Relaxed structures: Ti6GaSi

In Ti6GaSi, every Ga atom was replaced by Al, Zn or Ge. Each began in the structure of Ti6GaSi, and the atoms and the lattice relaxed within its symmetry.

Ti6GaSi (P-6m2), relaxed in r2SCAN+SOC:
{"group": "P-6m2", "cell": {"a": 5.656, "c": 4.562}, "sites": [["Ga", "1e", "2/3", "1/3", 0], ["Si", "1b", 0, 0, 0.5], ["Ti", "3j", 0.1609, 0.3218, 0], ["Ti", "3k", 0.5036, 0.0071, 0.5]]}

Ti6AlSi (P-6m2), relaxed in PBEsol:
{"group": "P-6m2", "cell": {"a": 5.629, "c": 4.545}, "sites": [["Al", "1e", "2/3", "1/3", 0], ["Si", "1b", 0, 0, 0.5], ["Ti", "3j", 0.161, 0.3219, 0], ["Ti", "3k", 0.5025, 0.005, 0.5]]}

Ti6AlSi (P-6m2), relaxed in r2SCAN+SOC:
{"group": "P-6m2", "cell": {"a": 5.686, "c": 4.57}, "sites": [["Al", "1e", "2/3", "1/3", 0], ["Si", "1b", 0, 0, 0.5], ["Ti", "3j", 0.1607, 0.3214, 0], ["Ti", "3k", 0.5031, 0.0063, 0.5]]}

Ti6AlSi (P-6m2), relaxed in HSE06:
{"group": "P-6m2", "cell": {"a": 5.671, "c": 4.555}, "sites": [["Al", "1e", "2/3", "1/3", 0], ["Si", "1b", 0, 0, 0.5], ["Ti", "3j", 0.1605, 0.321, 0], ["Ti", "3k", 0.5036, 0.0072, 0.5]]}

Ti6ZnSi (P-6m2), relaxed in PBEsol:
{"group": "P-6m2", "cell": {"a": 5.579, "c": 4.544}, "sites": [["Si", "1b", 0, 0, 0.5], ["Ti", "3j", 0.1605, 0.3209, 0], ["Ti", "3k", 0.5024, 0.0049, 0.5], ["Zn", "1e", "2/3", "1/3", 0]]}

Ti6ZnSi (P-6m2), relaxed in r2SCAN+SOC:
{"group": "P-6m2", "cell": {"a": 5.638, "c": 4.57}, "sites": [["Si", "1b", 0, 0, 0.5], ["Ti", "3j", 0.1601, 0.3202, 0], ["Ti", "3k", 0.503, 0.006, 0.5], ["Zn", "1e", "2/3", "1/3", 0]]}

Ti6ZnSi (P-6m2), relaxed in HSE06:
{"group": "P-6m2", "cell": {"a": 5.646, "c": 4.547}, "sites": [["Si", "1b", 0, 0, 0.5], ["Ti", "3j", 0.1597, 0.3194, 0], ["Ti", "3k", 0.5031, 0.0063, 0.5], ["Zn", "1e", "2/3", "1/3", 0]]}

Ti6GeSi (P-6m2), unstable to distortion according to a learned potential, relaxed in PBEsol:
{"group": "P-6m2", "cell": {"a": 5.602, "c": 4.505}, "sites": [["Ge", "1e", "2/3", "1/3", 0], ["Si", "1b", 0, 0, 0.5], ["Ti", "3j", 0.1619, 0.3237, 0], ["Ti", "3k", 0.5033, 0.0066, 0.5]]}

Ti6GeSi (P-6m2), unstable to distortion according to a learned potential, relaxed in r2SCAN+SOC:
{"group": "P-6m2", "cell": {"a": 5.649, "c": 4.539}, "sites": [["Ge", "1e", "2/3", "1/3", 0], ["Si", "1b", 0, 0, 0.5], ["Ti", "3j", 0.1616, 0.3232, 0], ["Ti", "3k", 0.5036, 0.0071, 0.5]]}

Ti6GeSi (P-6m2), unstable to distortion according to a learned potential, relaxed in HSE06:
{"group": "P-6m2", "cell": {"a": 5.631, "c": 4.527}, "sites": [["Ge", "1e", "2/3", "1/3", 0], ["Si", "1b", 0, 0, 0.5], ["Ti", "3j", 0.1614, 0.3228, 0], ["Ti", "3k", 0.5038, 0.0076, 0.5]]}
